Computed properties of NiCo2S4 (C2/m)

This crystal was derived from NiV2S4 (C2/m) by replacing V by Co.

How was it computed?
PBE: plane-wave DFT (VASP), gave the structure
PET-OMat-S: machine-learned potential, relaxed for itself
r2SCAN+rVV10: meta-GGA DFT (VASP), relaxed for itself

Computing times, on virtual CPUs of a shared server
Method | k-points | Work | Runs | Total CPU time
PBE (VASP) | 12×7×12 | 5 cells of 7 atoms, relaxed | 37 | 8.4 h
r2SCAN+rVV10 (VASP) | 12×7×12 | 2 cells of 7 atoms, relaxed | 6 | 6.5 h
This crystal was computed as one of a series. A total includes any relaxation, mostly from another method's geometry, and further runs for band edges, spin states, other properties or references, whose cells and meshes can differ.

The properties listed below are for a state with no moment on Co or Ni. The formation energy's elemental references include the S8 molecule. The density of states is a broadened average over interpolated bands, and can be 20% or more from the value at the Fermi level itself.

Where are the atoms?
data_NiCo2S4
_symmetry_space_group_name_H-M 'C2/m'
_symmetry_Int_Tables_number 12
_cell_length_a 11.598
_cell_length_b 3.357
_cell_length_c 5.794
_cell_angle_alpha 90
_cell_angle_beta 118.6
_cell_angle_gamma 90
loop_
_atom_site_label
_atom_site_fract_x
_atom_site_fract_y
_atom_site_fract_z
S1 0.127 0 0.4553
S2 0.3603 0 0.0173
Co1 0.2647 0 0.2827
Ni1 0 0 0

What does the calculation predict?
Property | Method and value
Formation energy (eV/atom) | PBE gives −0.373, PET-OMat-S gives −0.382
Volume per atom (Å³) | PBE gives 14.15, PET-OMat-S gives 14.10, r2SCAN+rVV10 gives 13.86
Bulk modulus (GPa) | PET-OMat-S gives 108
Density of states at E_F (states/eV per atom) | PBE gives 0.60, r2SCAN+rVV10 gives 0.48

It has no band gap in PBE, and the states at the Fermi level are mainly Co d, Ni d and S p.

What has been measured?
A sample of this composition has been made, with a cell that fits Fd-3m (Knop et al., 1968).

What is known of its stability?
At 0 K, local-orbital revPBE in the program SIESTA finds no imaginary vibration at the zone centre.